Crystal record: Mn6AgNi (P4/mmm)

This crystal was derived from Mn6PtNi (P4/mmm; itself made from Fe3Pt by substitution) by replacing Pt by Ag. The last PBEsol run on this cell left a force of 0.09 eV/Å, so it isn't at rest in the electronic state that this run found.

How was it computed?
The geometry is from PBEsol (VASP, 500 eV cutoff) under symmetry constraints. Values from the machine-learned potential MACE-MPA-0 follow a separate relaxation.

Computing times, on virtual CPUs of a shared server
Method | k-points | One run
PBEsol (VASP) | 11×11×6 | 2.5 min on 16 CPUs
r2SCAN (VASP) | 11×11×6 | 34 min on 12 CPUs
MACE-MPA-0 | n/a | under 1 s on 1 CPU
One run is the wall time to compute the 8-atom cell from scratch, at fixed geometry with those k-points, plus any analysis of its bands, orbitals and charges, which differs between methods.

The formation energy's elemental references include antiferromagnetic fcc Mn. The spins were started parallel, and another order may lie lower.

Where are the atoms?
{"space_group": "P4/mmm (No. 123)", "abc_angstrom": [3.532, 3.532, 7.156], "angles": [90, 90, 90], "sites": [["Mn", "1c", 0.5, 0.5, 0], ["Mn", "4i", 0, 0.5, 0.2671], ["Mn", "1d", 0.5, 0.5, 0.5], ["Ni", "1b", 0, 0, 0.5], ["Ag", "1a", 0, 0, 0]]}

What does the calculation predict?
Property | Method and value
Formation energy (eV/atom) | MACE-MPA-0 gives 0.183
Volume per atom (Å³) | MACE-MPA-0 gives 13.12
Bulk modulus (GPa) | MACE-MPA-0 gives 88

What is known of its stability?
At 0 K, MACE-MPA-0 finds no imaginary vibration in a supercell of 32 atoms. In PBEsol it is unstable against its elements.